Relaxed structures: AuBi2Sb

Films of AuBi2Sb with (10-10) faces were cut to different thicknesses. Each has the bulk's composition, and bare surfaces. Indices refer to the conventional cell of the ordered crystal (R-3m). The in-plane lattice was held at the bulk's, and all atoms relaxed.

The (10-10) surface of AuBi2Sb (R-3m), 3.7 Å film, relaxed in r2SCAN:
12
Lattice="4.3348 0 0 0 21.0115 0 0 0 15.4811" pbc="T T F"
Sb 2.167 17.463 6.262
Bi 2.167 1.862 6.493
Bi 2.167 12.394 6.931
Au 2.167 20.234 6.958
Bi 0 9.345 7.475
Sb 0 3.502 7.741
Au 0 14.008 7.741
Bi 0 18.67 8.006
Au 2.167 7.782 8.523
Bi 2.167 15.621 8.55
Bi 2.167 5.142 8.988
Sb 2.167 10.553 9.219

The (10-10) surface of AuBi2Sb (R-3m), 3.7 Å film, relaxed in PBEsol:
12
Lattice="4.2963 0 0 0 20.8136 0 0 0 15.4811" pbc="T T F"
Sb 2.148 17.291 6.171
Bi 2.148 1.818 6.517
Au 2.148 19.998 6.95
Bi 2.148 12.225 6.983
Bi 0 9.337 7.506
Sb 0 3.469 7.741
Au 0 13.876 7.741
Bi 0 18.414 7.975
Au 2.148 7.753 8.531
Bi 2.148 15.527 8.499
Bi 2.148 5.12 8.964
Sb 2.148 10.46 9.31

The (10-10) surface of AuBi2Sb (R-3m), 5.0 Å film, relaxed in r2SCAN:
16
Lattice="4.3348 0 0 0 21.0115 0 0 0 16.7217" pbc="T T F"
Bi 0 18.163 6.294
Bi 2.167 20.293 6.403
Bi 2.167 12.361 6.517
Bi 0 9.28 7.198
Au 0 13.91 7.532
Sb 2.167 15.576 7.758
Sb 0 3.42 7.867
Au 2.167 7.796 8.311
Au 0 6.212 8.411
Sb 2.167 10.588 8.855
Sb 0 19.443 8.964
Au 2.167 0.098 9.189
Bi 2.167 4.728 9.524
Bi 0 1.647 10.205
Bi 0 14.726 10.319
Bi 2.167 16.856 10.428

The (10-10) surface of AuBi2Sb (R-3m), 5.0 Å film, relaxed in PBEsol:
16
Lattice="4.2963 0 0 0 20.8136 0 0 0 16.7217" pbc="T T F"
Bi 0 17.711 6.326
Bi 2.148 19.892 6.33
Bi 2.148 12.215 6.732
Bi 0 9.266 7.341
Sb 0 3.4 7.64
Au 0 13.789 7.711
Sb 2.148 15.506 7.832
Au 0 6.139 8.344
Au 2.148 7.737 8.377
Sb 0 19.183 8.889
Au 2.148 0.087 9.01
Sb 2.148 10.476 9.081
Bi 2.148 4.61 9.38
Bi 0 1.661 9.989
Bi 0 14.797 10.391
Bi 2.148 16.979 10.396

The (10-10) surface of AuBi2Sb (R-3m), 6.2 Å film, relaxed in r2SCAN:
20
Lattice="4.3348 0 0 0 21.0115 0 0 0 17.9622" pbc="T T F"
Sb 2.167 18.578 5.473
Au 0 14.078 6.139
Bi 2.167 12.181 6.324
Bi 2.167 15.823 6.4
Bi 2.167 2.134 7.18
Bi 0 19.206 7.469
Sb 0 3.885 8.348
Au 2.167 5.858 8.81
Bi 0 13.039 8.846
Au 2.167 0 8.981
Sb 2.167 10.506 8.981
Bi 0 7.973 9.117
Au 2.167 15.153 9.152
Sb 0 17.127 9.614
Bi 0 1.806 10.494
Bi 2.167 18.877 10.783
Bi 2.167 5.188 11.562
Bi 2.167 8.83 11.638
Au 0 6.934 11.823
Sb 2.167 2.434 12.489

The (10-10) surface of AuBi2Sb (R-3m), 6.2 Å film, relaxed in PBEsol:
20
Lattice="4.2963 0 0 0 20.8136 0 0 0 17.9622" pbc="T T F"
Sb 2.148 18.528 5.585
Au 0 14.053 6.275
Bi 2.148 12.176 6.408
Bi 2.148 15.8 6.534
Bi 2.148 2.103 7.155
Bi 0 19.059 7.627
Sb 0 3.921 8.281
Au 2.148 5.815 8.712
Bi 0 12.933 8.941
Au 2.148 0 8.981
Bi 0 7.881 9.022
Sb 2.148 10.407 8.981
Au 2.148 14.999 9.25
Sb 0 16.893 9.681
Bi 0 1.755 10.335
Bi 2.148 18.71 10.807
Bi 2.148 5.013 11.428
Bi 2.148 8.637 11.554
Au 0 6.761 11.687
Sb 2.148 2.286 12.377

The (10-10) surface of AuBi2Sb (R-3m), 7.4 Å film, relaxed in r2SCAN:
24
Lattice="4.3348 0 0 0 21.0115 0 0 0 19.2028" pbc="T T F"
Bi 2.167 1.673 6.297
Sb 0 3.864 6.383
Bi 2.167 12.128 6.601
Sb 2.167 17.393 6.629
Au 2.167 5.539 7.188
Au 0 13.527 7.646
Bi 0 7.595 7.781
Bi 0 18.931 8.029
Sb 2.167 9.693 8.281
Bi 2.167 15.104 8.467
Au 2.167 0.358 8.804
Bi 0 2.292 8.981
Bi 2.167 4.712 10.222
Au 0 6.646 10.399
Bi 0 12.912 10.735
Sb 0 18.323 10.922
Bi 2.167 9.084 11.174
Bi 2.167 20.421 11.421
Au 2.167 14.489 11.557
Au 0 1.465 12.015
Sb 0 10.622 12.574
Bi 0 15.888 12.601
Sb 2.167 3.14 12.819
Bi 0 5.331 12.906

The (10-10) surface of AuBi2Sb (R-3m), 7.4 Å film, relaxed in PBEsol:
24
Lattice="4.2963 0 0 0 20.8136 0 0 0 19.2028" pbc="T T F"
Bi 2.148 1.638 6.399
Sb 0 3.827 6.422
Bi 2.148 12.135 6.557
Sb 2.148 17.353 6.782
Au 2.148 5.457 7.202
Bi 0 7.476 7.689
Au 0 13.453 7.7
Sb 2.148 9.621 8.077
Bi 0 18.848 8.266
Bi 2.148 15.022 8.553
Au 2.148 0.277 8.861
Bi 0 2.233 9.049
Bi 2.148 4.705 10.154
Au 0 6.66 10.342
Bi 0 12.729 10.65
Bi 2.148 8.904 10.937
Sb 0 18.13 11.125
Au 2.148 14.299 11.503
Bi 2.148 20.276 11.514
Au 0 1.481 12.001
Sb 0 10.399 12.421
Bi 0 15.616 12.645
Sb 2.148 3.111 12.78
Bi 0 5.3 12.804
